Relaxed structures: SrCl4

Films of SrCl4 with (100) faces were cut to different thicknesses. Each has the bulk's composition, and bare surfaces. The in-plane lattice was held at the bulk's, and all atoms relaxed.

SrCl4 (P-1), relaxed in r2SCAN (VASP):
{"group": "P-1", "cell": {"a": 5.321, "b": 7.852, "c": 7.853, "alpha": 68.87, "beta": 85.05, "gamma": 72.88}, "sites": [["Cl", "2i", 0.1149, 0.168, 0.5928], ["Cl", "2i", 0.2101, 0.0079, 0.1726], ["Cl", "2i", 0.2811, 0.4819, 0.8441], ["Cl", "2i", 0.3732, 0.3078, 0.4285], ["Sr", "2i", 0.1504, 0.6878, 0.1002]]}

SrCl4 (P-1), relaxed in PBEsol (VASP):
{"group": "P-1", "cell": {"a": 5.325, "b": 7.824, "c": 7.891, "alpha": 66.71, "beta": 83.81, "gamma": 72.51}, "sites": [["Cl", "2i", 0.1064, 0.1649, 0.6055], ["Cl", "2i", 0.2108, 0.0015, 0.1683], ["Cl", "2i", 0.2838, 0.4833, 0.8486], ["Cl", "2i", 0.3735, 0.3066, 0.4293], ["Sr", "2i", 0.1502, 0.6799, 0.1035]]}

SrCl4 (P-1), relaxed in HSE06 (VASP):
{"group": "P-1", "cell": {"a": 5.32, "b": 8.023, "c": 8.271, "alpha": 105.56, "beta": 96.86, "gamma": 108.3}, "sites": [["Cl", "2i", 0.1735, 0.9932, 0.8206], ["Cl", "2i", 0.234, 0.5303, 0.8604], ["Cl", "2i", 0.3003, 0.6781, 0.4173], ["Cl", "2i", 0.329, 0.189, 0.4254], ["Sr", "2i", 0.1804, 0.3018, 0.0899]]}

The (100) surface of SrCl4 (P-1), 5.1 Å film, relaxed in r2SCAN (VASP):
10
Lattice="7.8462 0.1501 0 -2.9677 7.2717 0 0 0 16.7967" pbc="T T F"
Cl 0.594 6.022 6.569
Cl 4.968 4.739 6.728
Cl 0.925 1.587 7.213
Cl 1.523 7.337 7.889
Sr -0.736 3.69 8.258
Sr 4.483 6.806 8.538
Cl 2.224 3.159 8.907
Cl 5.79 1.637 9.584
Cl -1.222 5.757 10.069
Cl 3.153 4.474 10.227

The (100) surface of SrCl4 (P-1), 5.1 Å film, relaxed in PBEsol (VASP):
10
Lattice="7.8918 0.0143 0 -3.1089 7.1785 0 0 0 16.7967" pbc="T T F"
Cl 0.51 5.952 6.598
Cl 4.958 4.555 6.73
Cl 0.848 1.548 7.197
Cl 4.61 0.061 7.973
Sr -0.775 3.704 8.218
Sr 4.367 6.522 8.578
Cl 2.091 2.986 8.824
Cl 5.852 1.499 9.6
Cl -1.366 5.671 10.067
Cl 3.082 4.273 10.198

The (100) surface of SrCl4 (P-1), 5.1 Å film, relaxed in HSE06 (VASP):
10
Lattice="8.2625 0.2592 0 -3.0289 7.5261 0 0 0 16.7967" pbc="T T F"
Cl 0.77 6.244 6.617
Cl 5.449 5.044 6.738
Cl 0.839 1.796 7.191
Cl 1.728 7.494 7.856
Sr -0.873 3.71 8.42
Sr 4.956 7.258 8.377
Cl 2.355 3.475 8.941
Cl 6.272 1.646 9.605
Cl -1.366 5.924 10.059
Cl 3.312 4.725 10.179

The (100) surface of SrCl4 (P-1), 10.2 Å film, relaxed in r2SCAN (VASP):
20
Lattice="7.8462 0.1501 0 -2.9677 7.2717 0 0 0 21.8803" pbc="T T F"
Cl 0.908 5.929 6.412
Cl 4.817 4.873 6.884
Cl 0.892 1.264 7.235
Cl 4.643 0.109 7.748
Sr -0.653 3.604 7.779
Sr 4.451 6.751 8.947
Cl 2.102 2.986 8.961
Cl 5.705 1.816 9.345
Cl -0.926 5.414 9.97
Cl 2.861 4.404 10.268
Cl 3.287 0.358 11.612
Cl 4.106 6.619 11.91
Cl 0.443 2.946 12.535
Cl 4.047 1.776 12.92
Sr -1.27 5.282 12.933
Sr 6.801 1.157 14.101
Cl 1.506 4.652 14.132
Cl 5.256 3.498 14.645
Cl -1.636 7.16 14.996
Cl 2.272 6.104 15.468

The (100) surface of SrCl4 (P-1), 10.2 Å film, relaxed in PBEsol (VASP):
20
Lattice="7.8918 0.0143 0 -3.1089 7.1785 0 0 0 21.8803" pbc="T T F"
Cl 0.937 5.704 6.311
Cl 4.841 4.685 6.889
Cl 0.877 1.26 7.246
Cl 1.69 7.177 7.699
Sr -0.67 3.61 7.752
Cl 1.995 2.861 8.92
Sr 4.381 6.488 8.955
Cl 5.733 1.624 9.265
Cl -1.066 5.299 9.99
Cl 2.796 4.272 10.276
Cl 3.309 0.291 11.605
Cl 4.063 6.443 11.891
Cl 0.372 2.939 12.616
Sr -1.385 5.254 12.925
Cl 4.11 1.702 12.961
Sr 6.776 0.953 14.128
Cl 1.307 4.565 14.181
Cl 5.228 3.303 14.634
Cl -1.844 7.057 14.992
Cl 2.06 6.038 15.57

The (100) surface of SrCl4 (P-1), 15.3 Å film, relaxed in r2SCAN (VASP):
30
Lattice="7.8462 0.1501 0 -2.9677 7.2717 0 0 0 26.9638" pbc="T T F"
Cl 0.941 5.884 6.401
Cl 4.816 4.848 6.91
Cl 0.903 1.223 7.244
Cl 1.692 7.344 7.735
Sr -0.644 3.564 7.759
Cl 2.11 2.953 8.966
Sr 4.454 6.728 8.977
Cl 5.706 1.788 9.338
Cl -0.867 5.432 9.904
Cl 2.872 4.363 10.284
Cl 3.314 0.325 11.615
Cl 4.154 6.548 11.955
Cl 0.34 2.752 12.389
Sr -1.195 5.161 12.802
Cl 4.056 1.765 12.915
Cl 1.527 4.533 14.049
Sr 6.777 1.138 14.161
Cl 5.242 3.547 14.575
Cl -1.539 7.022 15.009
Cl 2.268 5.973 15.349
Cl 2.71 1.936 16.68
Cl 6.449 0.866 17.06
Cl -0.123 4.51 17.626
Cl 3.473 3.345 17.998
Sr -1.839 6.842 17.987
Sr 6.226 2.735 19.204
Cl 0.923 6.226 19.229
Cl 4.679 5.076 19.719
Cl 0.766 1.45 20.053
Cl 4.641 0.415 20.563

The (100) surface of SrCl4 (P-1), 15.3 Å film, relaxed in PBEsol (VASP):
30
Lattice="7.8918 0.0143 0 -3.1089 7.1785 0 0 0 26.9638" pbc="T T F"
Cl 0.978 5.66 6.33
Cl 4.852 4.629 6.928
Cl 0.898 1.204 7.253
Sr -0.642 3.554 7.748
Cl 1.723 7.137 7.716
Cl 2.025 2.804 8.924
Sr 4.401 6.447 8.988
Cl 5.765 1.586 9.287
Cl -0.975 5.342 9.919
Cl 2.834 4.201 10.29
Cl 3.357 0.278 11.62
Cl 4.125 6.34 11.942
Cl 0.247 2.727 12.382
Sr -1.285 5.135 12.796
Cl 4.15 1.705 12.968
Cl 1.36 4.375 13.996
Sr 6.794 0.945 14.168
Cl 5.263 3.353 14.582
Cl -1.724 6.919 15.022
Cl 2.153 5.802 15.343
Cl 2.676 1.879 16.673
Cl 6.485 0.738 17.045
Cl -0.255 4.494 17.677
Cl 3.485 3.276 18.04
Sr -2 6.811 17.976
Sr 6.152 2.525 19.215
Cl 0.678 6.121 19.248
Cl 4.612 4.876 19.711
Cl 0.658 1.451 20.036
Cl 4.532 0.42 20.634

The (100) surface of SrCl4 (P-1), 20.3 Å film, relaxed in r2SCAN (VASP):
40
Lattice="7.8462 0.1501 0 -2.9677 7.2717 0 0 0 32.0473" pbc="T T F"
Cl 0.973 5.835 6.355
Cl 4.833 4.831 6.882
Cl 0.931 1.199 7.235
Sr -0.631 3.536 7.725
Cl 1.714 7.301 7.689
Cl 2.121 2.933 8.951
Sr 4.468 6.701 8.96
Cl 5.71 1.756 9.291
Cl -0.857 5.392 9.877
Cl 2.881 4.346 10.27
Cl 3.34 0.284 11.587
Cl 4.172 6.543 11.941
Cl 0.362 2.724 12.401
Sr -1.185 5.126 12.769
Cl 4.076 1.732 12.884
Cl 1.533 4.511 14.05
Sr 6.782 1.117 14.178
Cl 5.229 3.521 14.538
Cl -1.502 7.011 14.953
Cl 2.276 5.946 15.36
Cl 2.74 1.889 16.688
Cl 6.518 0.825 17.094
Cl -0.213 4.315 17.509
Sr -1.766 6.718 17.869
Cl 3.483 3.325 17.997
Cl 0.94 6.104 19.164
Sr 6.201 2.709 19.278
Cl 4.654 5.112 19.647
Cl 0.844 1.292 20.106
Cl 4.644 0.28 20.461
Cl 2.135 3.489 21.778
Cl 5.874 2.443 22.17
Cl -0.694 6.08 22.757
Sr 0.548 1.134 23.087
Cl 2.895 4.902 23.096
Sr 5.647 4.3 24.322
Cl 3.303 0.534 24.359
Cl 4.085 6.637 24.812
Cl 0.183 3.005 25.165
Cl 4.044 2.001 25.692

The (100) surface of SrCl4 (P-1), 20.3 Å film, relaxed in PBEsol (VASP):
40
Lattice="7.8918 0.0143 0 -3.1089 7.1785 0 0 0 32.0473" pbc="T T F"
Cl 0.994 5.627 6.304
Cl 4.848 4.633 6.92
Cl 0.903 1.195 7.259
Sr -0.648 3.543 7.728
Cl 1.725 7.113 7.688
Cl 2.017 2.803 8.929
Sr 4.397 6.44 8.99
Cl 5.75 1.572 9.258
Cl -0.976 5.32 9.903
Cl 2.824 4.204 10.295
Cl 3.384 0.241 11.604
Cl 4.136 6.336 11.947
Cl 0.266 2.7 12.396
Sr -1.274 5.101 12.771
Cl 4.171 1.673 12.95
Cl 1.374 4.353 14.004
Sr 6.805 0.928 14.197
Cl 5.262 3.331 14.566
Cl -1.665 6.928 14.959
Cl 2.177 5.77 15.361
Cl 2.737 1.827 16.687
Cl 6.58 0.668 17.088
Cl -0.348 4.266 17.481
Sr -1.89 6.668 17.85
Cl 3.54 3.243 18.043
Cl 0.744 5.923 19.097
Sr 6.188 2.496 19.276
Cl 4.648 4.896 19.651
Cl 0.778 1.26 20.1
Cl 4.64 0.177 20.443
Cl 2.091 3.393 21.752
Cl 5.89 2.276 22.144
Cl -0.836 6.024 22.789
Sr 0.517 1.156 23.057
Cl 2.898 4.793 23.119
Sr 5.562 4.053 24.32
Cl 3.189 0.483 24.359
Cl 4.011 6.401 24.788
Cl 0.066 2.964 25.128
Cl 3.92 1.969 25.744
